Relaxed structures: Sr3Al2SnO9

One point defect at a time was put into Sr3Al2SnO9: Sr vacancy (site 2 of 2); H interstitial. The perfect cell has 45 atoms. Its lattice was held, and the atoms relaxed.

A neutral Sr vacancy (site 2 of 2) in Sr3Al2SnO9 (P-3m1), 45-atom cell, relaxed in r2SCAN:
{"group": "R3", "cell": {"a": 9.515, "c": 20.238}, "sites": [["Al", "3a", 0, 0, 0.0534], ["Al", "3a", 0, 0, 0.3843], ["Al", "3a", 0, 0, 0.7205], ["Al", "9b", 0.0001, 0.332, 0.28], ["O", "9b", 0.0006, 0.4984, 0.2261], ["O", "9b", 0.0007, 0.8397, 0.4417], ["O", "9b", 0.0009, 0.8353, 0.1027], ["O", "9b", 0.0023, 0.1676, 0.6675], ["O", "9b", 0.0111, 0.4972, 0.5589], ["O", "9b", 0.1622, 0.4954, 0.0026], ["O", "9b", 0.1624, 0.1606, 0.7753], ["O", "9b", 0.1636, 0.3451, 0.2256], ["O", "9b", 0.1673, 0.0022, 0.999], ["Sn", "9b", 0.0005, 0.675, 0.1675], ["Sr", "3a", 0, 0, 0.5569], ["Sr", "3a", 0, 0, 0.8903], ["Sr", "9b", 0.001, 0.6734, 0.332], ["Sr", "9b", 0.0017, 0.3338, 0.7777]]}

A neutral Sr vacancy (site 2 of 2) in Sr3Al2SnO9 (P-3m1), 45-atom cell, relaxed in PBEsol:
{"group": "R3", "cell": {"a": 9.498, "c": 20.213}, "sites": [["Al", "3a", 0, 0, 0.0528], ["Al", "3a", 0, 0, 0.3839], ["Al", "3a", 0, 0, 0.7202], ["Al", "9b", 0.0002, 0.3324, 0.2805], ["O", "9b", 0.0006, 0.4986, 0.2264], ["O", "9b", 0.0011, 0.835, 0.1021], ["O", "9b", 0.0013, 0.8403, 0.4417], ["O", "9b", 0.0025, 0.1677, 0.6676], ["O", "9b", 0.0123, 0.4973, 0.5589], ["O", "9b", 0.1617, 0.4949, 0.0028], ["O", "9b", 0.1625, 0.1601, 0.7752], ["O", "9b", 0.1639, 0.3466, 0.2257], ["O", "9b", 0.1672, 0.0024, 0.9989], ["Sn", "9b", 0.0006, 0.6753, 0.1676], ["Sr", "3a", 0, 0, 0.5571], ["Sr", "3a", 0, 0, 0.8903], ["Sr", "9b", 0.0001, 0.3344, 0.4441], ["Sr", "9b", 0.0009, 0.6733, 0.3321]]}

A neutral H interstitial in Sr3Al2SnO9 (P-3m1), 45-atom cell, relaxed in r2SCAN:
46
Lattice="2.7467 4.7575 -6.7459 2.7467 -4.7575 -6.7459 -5.4935 0 -6.7459" pbc="T T T"
Sn 0.029 -0.035 -16.863
O 1.443 -0.862 -15.66
O -1.414 -0.833 -15.673
O 0.039 1.613 -15.679
O -1.361 -2.397 -13.491
O -2.72 -0.045 -13.487
O 2.779 -0.033 -13.485
Sr 0.11 0.097 -13.536
O -1.342 2.345 -13.484
O 1.404 2.342 -13.492
Sr -2.718 4.72 -13.473
H -1.143 -1.759 -12.787
Al 0.122 -3.303 -12.367
Al -2.721 1.545 -12.415
Al 2.778 1.564 -12.412
O -0.085 -1.645 -11.421
O -1.277 -3.991 -11.307
Sr 2.783 -1.614 -11.288
O -1.402 0.832 -11.291
O 1.444 0.783 -11.317
O 4.103 0.803 -11.304
O -2.743 3.086 -11.306
Sr 0.035 3.131 -11.262
Sr -2.84 -1.615 -11.157
Sn 0.007 -0.042 -10.146
O 1.417 -0.886 -8.982
Sr 0.031 -3.209 -8.943
O 2.816 -3.159 -8.871
O -4.046 -0.873 -8.918
O -1.408 -0.85 -8.939
Sr 2.754 1.544 -8.94
Sr -2.705 1.568 -8.93
O 0.031 1.599 -8.924
O 1.349 3.901 -8.909
Al 2.717 -1.588 -7.858
Al -2.715 -1.605 -7.803
Al 0.029 3.126 -7.805
O 1.387 -2.391 -6.745
O -2.697 -0.039 -6.729
Sr 0.037 -0.048 -6.746
O -1.336 2.32 -6.726
O 1.406 2.343 -6.737
O 0.015 -1.67 -4.542
O -1.369 0.824 -4.488
O 1.455 0.774 -4.548
Sn 0.03 -0.024 -3.335

A neutral H interstitial in Sr3Al2SnO9 (P-3m1), 45-atom cell, relaxed in PBEsol:
46
Lattice="2.7419 4.749 -6.7377 2.7419 -4.749 -6.7377 -5.4837 0 -6.7377" pbc="T T T"
Sn 0.029 -0.035 -16.844
O -1.416 -0.829 -15.654
O 0.045 1.61 -15.657
O 1.437 -0.87 -15.639
O -1.355 -2.384 -13.466
O -2.72 -0.039 -13.474
O 2.774 -0.034 -13.47
Sr 0.109 0.102 -13.525
O -1.339 2.34 -13.47
O 1.402 2.335 -13.479
Sr -2.712 4.712 -13.457
H -1.106 -1.759 -12.724
Al 0.122 -3.302 -12.364
Al -2.718 1.542 -12.409
Al 2.772 1.561 -12.405
O -0.116 -1.629 -11.436
O -1.269 -3.991 -11.297
Sr 2.782 -1.609 -11.28
O -1.401 0.85 -11.273
O 1.445 0.777 -11.306
O 4.097 0.812 -11.291
O -2.75 3.082 -11.302
Sr 0.034 3.122 -11.251
Sr -2.846 -1.61 -11.143
Sn 0.005 -0.044 -10.137
O 1.414 -0.905 -8.979
Sr 0.033 -3.207 -8.924
O -4.04 -0.883 -8.909
O -1.409 -0.849 -8.929
Sr 2.747 1.541 -8.927
Sr -2.699 1.564 -8.914
O 0.041 1.592 -8.909
O 1.339 3.896 -8.899
O 2.827 -3.161 -8.843
Al -2.71 -1.605 -7.788
Al 2.718 -1.586 -7.835
Al 0.027 3.119 -7.789
O 1.384 -2.385 -6.736
Sr 0.038 -0.051 -6.741
O -2.689 -0.044 -6.723
O -1.331 2.313 -6.72
O 1.402 2.34 -6.73
O 0.003 -1.663 -4.544
O -1.367 0.849 -4.472
O 1.453 0.771 -4.546
Sn 0.028 -0.022 -3.33
